Relaxed structures: CaBe2Ge2

One point defect at a time was put into CaBe2Ge2: Ca vacancy; Ca-on-Ge antisite (5-fold site). The perfect cell has 30 atoms. Its lattice was held, and the atoms relaxed.

A neutral Ca vacancy in CaBe2Ge2 (P4/nmm), 30-atom cell, relaxed in PBE (VASP):
{"group": "Cmm2", "cell": {"a": 5.705, "b": 17.115, "c": 9.862}, "sites": [["Be", "2a", 0, 0, 0.136], ["Be", "2b", 0, 0.5, 0.8598], ["Be", "4c", 0.25, 0.25, 0.5015], ["Be", "4e", 0, 0.1648, 0.8622], ["Be", "4e", 0, 0.335, 0.1368], ["Be", "8f", 0.2431, 0.0803, 0.503], ["Ca", "2b", 0, 0.5, 0.2573], ["Ca", "4e", 0, 0.1667, 0.2581], ["Ca", "4e", 0, 0.3344, 0.7414], ["Ge", "2a", 0, 0, 0.3659], ["Ge", "2b", 0, 0.5, 0.6321], ["Ge", "4c", 0.25, 0.25, 0.9999], ["Ge", "4e", 0, 0.1644, 0.6322], ["Ge", "4e", 0, 0.3344, 0.3697], ["Ge", "8f", 0.2483, 0.0823, 0.9969]]}

A neutral Ca-on-Ge antisite (5-fold site) in CaBe2Ge2 (P4/nmm), 30-atom cell, relaxed in PBE (VASP):
{"group": "Cmm2", "cell": {"a": 5.705, "b": 17.115, "c": 9.862}, "sites": [["Be", "2a", 0, 0, 0.1309], ["Be", "2b", 0, 0.5, 0.8567], ["Be", "4c", 0.25, 0.25, 0.4973], ["Be", "4e", 0, 0.1653, 0.8626], ["Be", "4e", 0, 0.3329, 0.12], ["Be", "8f", 0.1857, 0.3885, 0.5183], ["Ca", "2a", 0, 0, 0.4341], ["Ca", "2a", 0, 0, 0.7586], ["Ca", "2b", 0, 0.5, 0.2439], ["Ca", "4e", 0, 0.1674, 0.2423], ["Ca", "4e", 0, 0.33, 0.7619], ["Ge", "2b", 0, 0.5, 0.6135], ["Ge", "4c", 0.25, 0.25, 0.9948], ["Ge", "4e", 0, 0.1644, 0.6258], ["Ge", "4e", 0, 0.3305, 0.3489], ["Ge", "8f", 0.2495, 0.0821, 0.9955]]}
